Relaxed structures: Cs2PtCl6

A uniaxial stress strained Cs2PtCl6 along [001]. Positive strain is tensile. The atoms and the rest of the lattice relaxed, so that the only stress is the imposed one.

Cs2PtCl6 (Fm-3m), relaxed in PBE:
{"group": "Fm-3m", "cell": {"a": 10.594}, "sites": [["Cl", "24e", 0, 0, 0.2221], ["Cs", "8c", 0.25, 0.25, 0.25], ["Pt", "4a", 0, 0, 0]]}

Cs2PtCl6 (Fm-3m), -1.5% uniaxial strain along [001], relaxed in PBE:
{"group": "I4/mmm", "cell": {"a": 7.526, "c": 10.436}, "sites": [["Cl", "4e", 0, 0, 0.2255], ["Cl", "8h", 0.2211, 0.2211, 0], ["Cs", "4d", 0, 0.5, 0.25], ["Pt", "2a", 0, 0, 0]]}

Cs2PtCl6 (Fm-3m), -0.75% uniaxial strain along [001], relaxed in PBE:
{"group": "I4/mmm", "cell": {"a": 7.508, "c": 10.515}, "sites": [["Cl", "4e", 0, 0, 0.2238], ["Cl", "8h", 0.2216, 0.2216, 0], ["Cs", "4d", 0, 0.5, 0.25], ["Pt", "2a", 0, 0, 0]]}

Cs2PtCl6 (Fm-3m), +0.75% uniaxial strain along [001], relaxed in PBE:
{"group": "I4/mmm", "cell": {"a": 7.476, "c": 10.674}, "sites": [["Cl", "4e", 0, 0, 0.2205], ["Cl", "8h", 0.2226, 0.2226, 0], ["Cs", "4d", 0, 0.5, 0.25], ["Pt", "2a", 0, 0, 0]]}

Cs2PtCl6 (Fm-3m), +1.5% uniaxial strain along [001], relaxed in PBE:
{"group": "I4/mmm", "cell": {"a": 7.46, "c": 10.753}, "sites": [["Cl", "4e", 0, 0, 0.2189], ["Cl", "8h", 0.2231, 0.2231, 0], ["Cs", "4d", 0, 0.5, 0.25], ["Pt", "2a", 0, 0, 0]]}

Cs2PtCl6 (Fm-3m), +1.5% uniaxial strain along [001], relaxed in r2SCAN:
{"group": "I4/mmm", "cell": {"a": 7.279, "c": 10.493}, "sites": [["Cl", "4e", 0, 0, 0.223], ["Cl", "8h", 0.2273, 0.2273, 0], ["Cs", "4d", 0, 0.5, 0.25], ["Pt", "2a", 0, 0, 0]]}

Cs2PtCl6 (Fm-3m), +1.5% uniaxial strain along [001], other dimensions held, relaxed in PBE:
{"group": "I4/mmm", "cell": {"a": 7.491, "c": 10.753}, "sites": [["Cl", "4e", 0, 0, 0.2189], ["Cl", "8h", 0.2222, 0.2222, 0], ["Cs", "4d", 0, 0.5, 0.25], ["Pt", "2a", 0, 0, 0]]}
